Computed properties of Mg2GeO2Se2 (Cm)

This crystal was built from Mg2GeO2S2 (Cm; itself made from Mg2SiO4 by substitution) by replacing S by Se.

The geometry is from PBEsol (VASP, 520 eV cutoff) under symmetry constraints. Single-point runs followed with the hybrid HSE06@PBE (GPAW).

Computing times, on virtual CPUs of a shared server
Method | k-points | One run
PBEsol (VASP) | 6×6×6 | not given
HSE06@PBE (GPAW) | 3×3×3 | 4.8 min on 6 CPUs
One run is the wall time to compute the 14-atom cell from scratch, at fixed geometry with those k-points, plus any analysis of its bands, orbitals and charges, which differs between methods.

An atom moved by 1.6 Å as the cell relaxed, so its bonds may not be those that it was built with. The cell's proportions changed by 47% as it relaxed. A machine-learned potential finds that this structure, once disturbed, distorts and gains at least 8 meV per atom.

{"space_group": "Cm (No. 8)", "abc_angstrom": [10.84, 9.209, 5.604], "angles": [90, 91.79, 90], "sites": [["O", "2a", 0.7645, 0, 0.1997], ["O", "4b", 0.3557, 0.1439, 0.3618], ["O", "2a", 0.8581, 0, 0.6976], ["Mg", "4b", 0.3094, 0.3394, 0.4335], ["Mg", "2a", 0.4616, 0, 0.5484], ["Mg", "2a", 0.041, 0, 0.7956], ["Se", "2a", 0.2803, 0, 0.8319], ["Se", "2a", 0.0503, 0, 0.288], ["Se", "4b", 0.1133, 0.3034, 0.7125], ["Ge", "2a", 0.721, 0, 0.8924], ["Ge", "2a", 0.2664, 0, 0.2309]]}

At 0 K, the machine-learned potential MACE-MPA-0 finds it unstable against strain.

Band gap (eV): PBEsol gives 0.63, HSE06@PBE gives 1.62
Formation energy (eV/atom): PBEsol gives −1.458
Volume per atom (Å³): PBEsol gives 19.97
Harmonic-mean electron mass (m_e): PBEsol gives 0.270

In PBEsol the gap is indirect; the valence edge is mainly Se p. Local-orbital PBE+D3(BJ) in the program CP2K has no result, as it failed a test of convergence.